Relaxed structures: Sr3Zn

Biaxial strain was applied to Sr3Zn in the (001) plane. Positive strain is tensile. The atoms and the rest of the lattice relaxed, so that the only stress is the imposed one.

Sr3Zn (P4/mmm), relaxed in r2SCAN (VASP):
{"group": "P4/mmm", "cell": {"a": 4.002, "c": 10.453}, "sites": [["Sr", "1a", 0, 0, 0], ["Sr", "2h", 0.5, 0.5, 0.3226], ["Zn", "1b", 0, 0, 0.5]]}

Sr3Zn (P4/mmm), relaxed in PBEsol (GPAW):
{"group": "P4/mmm", "cell": {"a": 3.937, "c": 10.151}, "sites": [["Sr", "1a", 0, 0, 0], ["Sr", "2h", 0.5, 0.5, 0.3195], ["Zn", "1b", 0, 0, 0.5]]}

Sr3Zn (P4/mmm), relaxed in vdW-DF2 (VASP):
{"group": "P4/mmm", "cell": {"a": 4.066, "c": 10.373}, "sites": [["Sr", "1a", 0, 0, 0], ["Sr", "2h", 0.5, 0.5, 0.3136], ["Zn", "1b", 0, 0, 0.5]]}

Sr3Zn (P4/mmm), relaxed in LDA (SIESTA):
{"group": "P4/mmm", "cell": {"a": 3.796, "c": 9.597}, "sites": [["Sr", "1a", 0, 0, 0], ["Sr", "2h", 0.5, 0.5, 0.3201], ["Zn", "1b", 0, 0, 0.5]]}

Sr3Zn (P4/mmm), +1% biaxial strain in the (001) plane, relaxed in r2SCAN (VASP):
{"group": "P4/mmm", "cell": {"a": 4.042, "c": 10.351}, "sites": [["Sr", "1a", 0, 0, 0], ["Sr", "2h", 0.5, 0.5, 0.3222], ["Zn", "1b", 0, 0, 0.5]]}

Sr3Zn (P4/mmm), +1% biaxial strain in the (001) plane, relaxed in PBEsol (GPAW):
{"group": "P4/mmm", "cell": {"a": 3.976, "c": 10.045}, "sites": [["Sr", "1a", 0, 0, 0], ["Sr", "2h", 0.5, 0.5, 0.3191], ["Zn", "1b", 0, 0, 0.5]]}

Sr3Zn (P4/mmm), +1% biaxial strain in the (001) plane, relaxed in vdW-DF2 (VASP):
{"group": "P4/mmm", "cell": {"a": 4.106, "c": 10.267}, "sites": [["Sr", "1a", 0, 0, 0], ["Sr", "2h", 0.5, 0.5, 0.3131], ["Zn", "1b", 0, 0, 0.5]]}

Sr3Zn (P4/mmm), +1% biaxial strain in the (001) plane, relaxed in LDA (SIESTA):
{"group": "P4/mmm", "cell": {"a": 3.834, "c": 9.502}, "sites": [["Sr", "1a", 0, 0, 0], ["Sr", "2h", 0.5, 0.5, 0.3198], ["Zn", "1b", 0, 0, 0.5]]}

Sr3Zn (P4/mmm), +2% biaxial strain in the (001) plane, relaxed in r2SCAN (VASP):
{"group": "P4/mmm", "cell": {"a": 4.082, "c": 10.252}, "sites": [["Sr", "1a", 0, 0, 0], ["Sr", "2h", 0.5, 0.5, 0.3216], ["Zn", "1b", 0, 0, 0.5]]}

Sr3Zn (P4/mmm), +2% biaxial strain in the (001) plane, relaxed in PBEsol (GPAW):
{"group": "P4/mmm", "cell": {"a": 4.016, "c": 9.948}, "sites": [["Sr", "1a", 0, 0, 0], ["Sr", "2h", 0.5, 0.5, 0.3184], ["Zn", "1b", 0, 0, 0.5]]}

Sr3Zn (P4/mmm), +2% biaxial strain in the (001) plane, relaxed in vdW-DF2 (VASP):
{"group": "P4/mmm", "cell": {"a": 4.147, "c": 10.157}, "sites": [["Sr", "1a", 0, 0, 0], ["Sr", "2h", 0.5, 0.5, 0.3125], ["Zn", "1b", 0, 0, 0.5]]}

Sr3Zn (P4/mmm), +2% biaxial strain in the (001) plane, relaxed in LDA (SIESTA):
{"group": "P4/mmm", "cell": {"a": 3.872, "c": 9.398}, "sites": [["Sr", "1a", 0, 0, 0], ["Sr", "2h", 0.5, 0.5, 0.3192], ["Zn", "1b", 0, 0, 0.5]]}

Sr3Zn (P4/mmm), +3% biaxial strain in the (001) plane, relaxed in r2SCAN (VASP):
{"group": "P4/mmm", "cell": {"a": 4.122, "c": 10.172}, "sites": [["Sr", "1a", 0, 0, 0], ["Sr", "2h", 0.5, 0.5, 0.3208], ["Zn", "1b", 0, 0, 0.5]]}

Sr3Zn (P4/mmm), +3% biaxial strain in the (001) plane, relaxed in PBEsol (GPAW):
{"group": "P4/mmm", "cell": {"a": 4.055, "c": 9.868}, "sites": [["Sr", "1a", 0, 0, 0], ["Sr", "2h", 0.5, 0.5, 0.3177], ["Zn", "1b", 0, 0, 0.5]]}

Sr3Zn (P4/mmm), +3% biaxial strain in the (001) plane, relaxed in vdW-DF2 (VASP):
{"group": "P4/mmm", "cell": {"a": 4.188, "c": 10.057}, "sites": [["Sr", "1a", 0, 0, 0], ["Sr", "2h", 0.5, 0.5, 0.3118], ["Zn", "1b", 0, 0, 0.5]]}

Sr3Zn (P4/mmm), +3% biaxial strain in the (001) plane, relaxed in LDA (SIESTA):
{"group": "P4/mmm", "cell": {"a": 3.91, "c": 9.295}, "sites": [["Sr", "1a", 0, 0, 0], ["Sr", "2h", 0.5, 0.5, 0.3183], ["Zn", "1b", 0, 0, 0.5]]}

Sr3Zn (P4/mmm), +3% biaxial strain in the (001) plane, other dimensions held, relaxed in r2SCAN (VASP):
{"group": "P4/mmm", "cell": {"a": 4.122, "c": 10.453}, "sites": [["Sr", "1a", 0, 0, 0], ["Sr", "2h", 0.5, 0.5, 0.3228], ["Zn", "1b", 0, 0, 0.5]]}

Sr3Zn (P4/mmm), +3% biaxial strain in the (001) plane, other dimensions held, relaxed in PBEsol (GPAW):
{"group": "P4/mmm", "cell": {"a": 4.055, "c": 10.151}, "sites": [["Sr", "1a", 0, 0, 0], ["Sr", "2h", 0.5, 0.5, 0.3198], ["Zn", "1b", 0, 0, 0.5]]}

Sr3Zn (P4/mmm), +3% biaxial strain in the (001) plane, other dimensions held, relaxed in vdW-DF2 (VASP):
{"group": "P4/mmm", "cell": {"a": 4.188, "c": 10.372}, "sites": [["Sr", "1a", 0, 0, 0], ["Sr", "2h", 0.5, 0.5, 0.3135], ["Zn", "1b", 0, 0, 0.5]]}

Sr3Zn (P4/mmm), +3% biaxial strain in the (001) plane, other dimensions held, relaxed in LDA (SIESTA):
{"group": "P4/mmm", "cell": {"a": 3.91, "c": 9.596}, "sites": [["Sr", "1a", 0, 0, 0], ["Sr", "2h", 0.5, 0.5, 0.3212], ["Zn", "1b", 0, 0, 0.5]]}
